Relaxed structures: CsCNS

Films of CsCNS with (100) faces were cut to different thicknesses. Each has the bulk's composition, and bare surfaces. The in-plane lattice was held at the bulk's, and all atoms relaxed.

CsCNS (Pnma), relaxed in r2SCAN (VASP):
{"group": "Pnma", "cell": {"a": 8.039, "b": 6.301, "c": 8.413}, "sites": [["C", "4c", 0.173, 0.25, 0.5603], ["Cs", "4c", 0.1764, 0.25, 0.1082], ["N", "4c", 0.2133, 0.75, 0.9707], ["S", "4c", 0.0205, 0.25, 0.6872]]}

CsCNS (Pnma), relaxed in PBE (CP2K):
{"group": "Pnma", "cell": {"a": 8.208, "b": 6.573, "c": 8.499}, "sites": [["C", "4c", 0.1874, 0.25, 0.5538], ["Cs", "4c", 0.189, 0.25, 0.0981], ["N", "4c", 0.2011, 0.75, 0.9633], ["S", "4c", 0.0365, 0.25, 0.6806]]}

The (100) surface of CsCNS (Pnma), 4.0 Å film, relaxed in r2SCAN (VASP):
8
Lattice="6.3002 0 0 0 8.415 0 0 0 16.6746" pbc="T T F"
S 1.575 6.207 6.413
C 1.575 4.734 7.099
N 1.575 3.667 7.614
Cs 4.725 4.972 8.019
Cs 1.575 0.764 8.656
N 4.725 7.874 9.061
C 4.725 0.526 9.576
S 4.725 1.999 10.261

The (100) surface of CsCNS (Pnma), 4.0 Å film, relaxed in PBE (CP2K):
8
Lattice="6.5644 0 0 0 8.4993 0 0 0 16.6746" pbc="T T F"
S 1.641 6.267 6.517
C 1.641 4.774 7.201
N 1.641 3.686 7.695
Cs 4.923 5.049 7.868
Cs 1.641 0.799 8.807
N 4.923 7.935 8.979
C 4.923 0.524 9.474
S 4.923 2.017 10.157

The (100) surface of CsCNS (Pnma), 7.9 Å film, relaxed in r2SCAN (VASP):
16
Lattice="6.3002 0 0 0 8.415 0 0 0 20.6466" pbc="T T F"
S 1.575 5.427 6.527
Cs 1.575 0.571 7.683
C 1.575 4.36 7.749
N 4.725 8.352 8.145
N 1.575 3.586 8.649
Cs 4.725 5.218 8.813
C 4.725 0.702 9.049
S 4.725 1.777 10.271
S 1.575 6.638 10.375
C 1.575 7.713 11.597
Cs 1.575 3.197 11.833
N 4.725 4.829 11.998
N 1.575 0.064 12.502
C 4.725 4.055 12.897
Cs 4.725 7.844 12.964
S 4.725 2.988 14.12

The (100) surface of CsCNS (Pnma), 7.9 Å film, relaxed in PBE (CP2K):
16
Lattice="6.5644 0 0 0 8.4993 0 0 0 20.6466" pbc="T T F"
S 1.641 5.422 6.544
Cs 1.641 0.498 7.744
C 1.641 4.333 7.769
N 4.923 8.429 8.127
N 1.641 3.533 8.659
Cs 4.923 5.253 8.761
C 4.923 0.73 9.014
S 4.923 1.841 10.227
S 1.641 6.658 10.42
C 1.641 7.769 11.632
Cs 1.641 3.247 11.886
N 4.923 4.967 11.987
N 1.641 0.07 12.519
C 4.923 4.166 12.877
Cs 4.923 8.002 12.902
S 4.923 3.077 14.103

The (100) surface of CsCNS (Pnma), 11.9 Å film, relaxed in r2SCAN (VASP):
24
Lattice="6.3002 0 0 0 8.415 0 0 0 24.6185" pbc="T T F"
S 1.575 5.602 6.476
Cs 1.575 0.713 7.697
C 1.575 4.541 7.7
N 4.725 8.309 8.05
N 1.575 3.768 8.602
Cs 4.725 5.241 8.806
C 4.725 0.657 8.957
S 4.725 1.732 10.179
S 1.575 6.864 10.48
Cs 1.575 3.348 11.732
C 1.575 7.953 11.691
N 4.725 4.51 12.023
N 1.575 0.303 12.595
C 4.725 3.746 12.927
Cs 4.725 7.555 12.886
S 4.725 2.657 14.138
S 1.575 5.939 14.44
C 1.575 4.865 15.662
Cs 1.575 1.034 15.813
N 4.725 7.975 16.016
N 1.575 4.102 16.569
C 4.725 0.334 16.919
Cs 4.725 4.92 16.922
S 4.725 1.395 18.143

The (100) surface of CsCNS (Pnma), 11.9 Å film, relaxed in PBE (CP2K):
24
Lattice="6.5644 0 0 0 8.4993 0 0 0 24.6185" pbc="T T F"
S 1.641 5.61 6.479
C 1.641 4.54 7.718
Cs 1.641 0.662 7.771
N 4.923 8.336 7.956
N 1.641 3.752 8.62
Cs 4.923 5.235 8.635
C 4.923 0.639 8.842
S 4.923 1.756 10.046
S 1.641 7.004 10.589
Cs 1.641 3.481 11.807
C 1.641 8.112 11.804
N 4.923 4.646 11.914
N 1.641 0.397 12.705
C 4.923 3.862 12.814
Cs 4.923 7.73 12.811
S 4.923 2.755 14.029
S 1.641 6.005 14.572
C 1.641 4.889 15.777
Cs 1.641 0.985 15.984
N 4.923 8.002 15.999
N 1.641 4.086 16.663
Cs 4.923 4.912 16.848
C 4.923 0.29 16.901
S 4.923 1.361 18.14
